Trigonal Y2Pt2BiSb from first principles

The starting structure is that of YNiBi (F-43m), with half of the Bi replaced by Sb and Ni replaced by Pt in one ordered arrangement.

How was it computed?
VASP relaxed the cell in PBE, with PBE PAW potentials (Y_sv, Sb, Pt, Bi_d), a 450 eV cutoff, Gaussian smearing of 0.02 eV. A copy was also relaxed with the machine-learned potential PET-OMat-S.

Computing times, on virtual CPUs of a shared server
Method | k-points | One run
PBE (VASP) | 7×7×7 | 2.7 min on 1 CPU
PET-OMat-S | n/a | under 1 s on 1 CPU
One run is the wall time to compute the 6-atom cell from scratch, at fixed geometry with those k-points, plus any analysis of its bands, orbitals and charges, which differs between methods.

Where are the atoms?
The crystal is trigonal, R3m (No. 160, hexagonal axes), with a = 4.722 Å, c = 23.158 Å. Its sites are Y 3a (0, 0, 0.2491), 3a (0, 0, 0.7507); Sb 3a (0, 0, 0.5000); Pt 3a (0, 0, 0.8729), 3a (0, 0, 0.3775); Bi 3a (0, 0, 0.9998).

What does the calculation predict?
Property | PBE | PET-OMat-S
Formation energy (eV/atom) | −1.127 | −1.111
Volume per atom (Å³) | 24.85 | 24.83
Bulk modulus (GPa) | 93 | 94
Highest TO phonon at Γ (cm⁻¹) | 184 | 190

It has no band gap in PBE.

What is known of its stability?
At 0 K, PBE finds no imaginary vibration at the zone centre.